Computed properties of WMo3S6Te2 (Imm2)

The starting structure is that of MoS2 (P6_3/mmc), with 1/4 of the Mo replaced by W and 1/4 of the S replaced by Te in one ordered arrangement.

We optimised the atoms and lattice with plane-wave r2SCAN+D3(BJ) in VASP, keeping the symmetry. We then ran the hybrid HSE06 (VASP) on the result. For comparison we relaxed it with rev-vdW-DF2 (Quantum ESPRESSO).

Computing times, on virtual CPUs of a shared Intel Xeon server
Method | k-points | One run
r2SCAN+D3(BJ) (VASP) | 8×8×8 | not given
rev-vdW-DF2 (Quantum ESPRESSO) | 8×8×8 | 4.7 min on 16 CPUs
r2SCAN+rVV10 (VASP) | 8×8×8 | not given
HSE06 (VASP) | 5×5×5 | not given
One run is the wall time to compute the 12-atom cell from scratch, at fixed geometry with those k-points, plus any analysis of its bands, orbitals and charges, which differs between methods.

Spin-orbit coupling is left out of the properties listed below, though the crystal holds Te and W. The formation energy's elemental references include the S8 molecule.

Method | Band gap (eV) | Formation energy (eV/atom) | Volume per atom (Å³) | Harmonic-mean electron mass (m_e)
r2SCAN+D3(BJ) | 0.42 | −0.821 | 20.01 | 0.511
HSE06 | 0.65 | n/a | n/a | n/a
rev-vdW-DF2 | 0.29 | −0.789 | 20.11 | n/a

In r2SCAN+D3(BJ) the gap is indirect; the valence edge is mainly Mo d and Te p; the conduction edge is mainly Mo d and W d. The machine-learned potential PET-OMAD-S+D3(BJ) disagrees on the volume per atom, giving 18.21 Å³.

At 0 K, the machine-learned potential PET-OMAD-S+D3(BJ) finds no imaginary vibration in a supercell of 48 atoms.

The crystal is orthorhombic (Imm2). Its primitive cell in extended XYZ format, in Å:
12
Lattice="0 -3.2502 0 -5.5971 0 0 -2.7986 1.6251 -13.198" pbc="T T T"
S -6.536 -1.625 -11.668
S -4.664 -1.625 -8.083
S -3.738 0 -1.53
S -3.737 0 -11.658
S -0.939 -1.625 -1.54
S -1.865 0 -5.115
Mo -6.523 -1.625 -6.594
Mo -1.861 0 0
Mo -3.724 0 -6.604
Te -4.655 -1.625 -4.648
Te -1.856 0 -8.55
W -4.679 -1.625 0